Relaxed structures: AuSnSb

In AuSnSb, one Sb atom in 8 was replaced by S, Ge or Bi. All runs used one cell of 24 atoms, in which the atoms and the lattice relaxed.

AuSnSb (F-43m), relaxed in r2SCAN+SOC:
{"group": "F-43m", "cell": {"a": 6.779}, "sites": [["Au", "4a", 0, 0, 0], ["Sb", "4c", 0.25, 0.25, 0.25], ["Sn", "4d", 0.25, 0.25, 0.75]]}

Ge substituting for Sb in AuSnSb (F-43m), 1 in 8, relaxed in r2SCAN:
{"group": "F-43m", "cell": {"a": 13.509}, "sites": [["Au", "16e", 0.119, 0.119, 0.119], ["Au", "16e", 0.1245, 0.1245, 0.6245], ["Ge", "4a", 0, 0, 0], ["Sb", "4b", 0, 0, 0.5], ["Sb", "24g", 0.0017, 0.25, 0.25], ["Sn", "4c", 0.25, 0.25, 0.25], ["Sn", "4d", 0.25, 0.25, 0.75], ["Sn", "24f", 0, 0, 0.2472]]}

Ge substituting for Sb in AuSnSb (F-43m), 1 in 8, relaxed in PBEsol:
{"group": "F-43m", "cell": {"a": 13.392}, "sites": [["Au", "16e", 0.121, 0.121, 0.121], ["Au", "16e", 0.1245, 0.1245, 0.6245], ["Ge", "4a", 0, 0, 0], ["Sb", "4b", 0, 0, 0.5], ["Sb", "24g", 0.0011, 0.25, 0.25], ["Sn", "4c", 0.25, 0.25, 0.25], ["Sn", "4d", 0.25, 0.25, 0.75], ["Sn", "24f", 0, 0, 0.2469]]}

Ge substituting for Sb in AuSnSb (F-43m), 1 in 8, relaxed in r2SCAN+SOC:
{"group": "F-43m", "cell": {"a": 13.484}, "sites": [["Au", "16e", 0.119, 0.119, 0.119], ["Au", "16e", 0.1243, 0.1243, 0.6243], ["Ge", "4a", 0, 0, 0], ["Sb", "4b", 0, 0, 0.5], ["Sb", "24g", 0.0015, 0.25, 0.25], ["Sn", "4c", 0.25, 0.25, 0.25], ["Sn", "4d", 0.25, 0.25, 0.75], ["Sn", "24f", 0, 0, 0.2469]]}

Bi substituting for Sb in AuSnSb (F-43m), 1 in 8, relaxed in r2SCAN:
{"group": "F-43m", "cell": {"a": 13.603}, "sites": [["Au", "16e", 0.1256, 0.1256, 0.6256], ["Au", "16e", 0.128, 0.128, 0.128], ["Bi", "4a", 0, 0, 0], ["Sb", "4b", 0, 0, 0.5], ["Sb", "24g", 0.0003, 0.25, 0.75], ["Sn", "4c", 0.25, 0.25, 0.25], ["Sn", "4d", 0.25, 0.25, 0.75], ["Sn", "24f", 0, 0, 0.2506]]}

Bi substituting for Sb in AuSnSb (F-43m), 1 in 8, relaxed in PBEsol:
{"group": "F-43m", "cell": {"a": 13.485}, "sites": [["Au", "16e", 0.1254, 0.1254, 0.6254], ["Au", "16e", 0.1277, 0.1277, 0.1277], ["Bi", "4a", 0, 0, 0], ["Sb", "4b", 0, 0, 0.5], ["Sb", "24g", 0.0003, 0.25, 0.75], ["Sn", "4c", 0.25, 0.25, 0.25], ["Sn", "4d", 0.25, 0.25, 0.75], ["Sn", "24f", 0, 0, 0.2506]]}

Bi substituting for Sb in AuSnSb (F-43m), 1 in 8, relaxed in r2SCAN+SOC:
{"group": "F-43m", "cell": {"a": 13.587}, "sites": [["Au", "16e", 0.1256, 0.1256, 0.6256], ["Au", "16e", 0.1287, 0.1287, 0.1287], ["Bi", "4a", 0, 0, 0], ["Sb", "4b", 0, 0, 0.5], ["Sb", "24g", 0.0003, 0.25, 0.75], ["Sn", "4c", 0.25, 0.25, 0.25], ["Sn", "4d", 0.25, 0.25, 0.75], ["Sn", "24f", 0, 0, 0.2507]]}
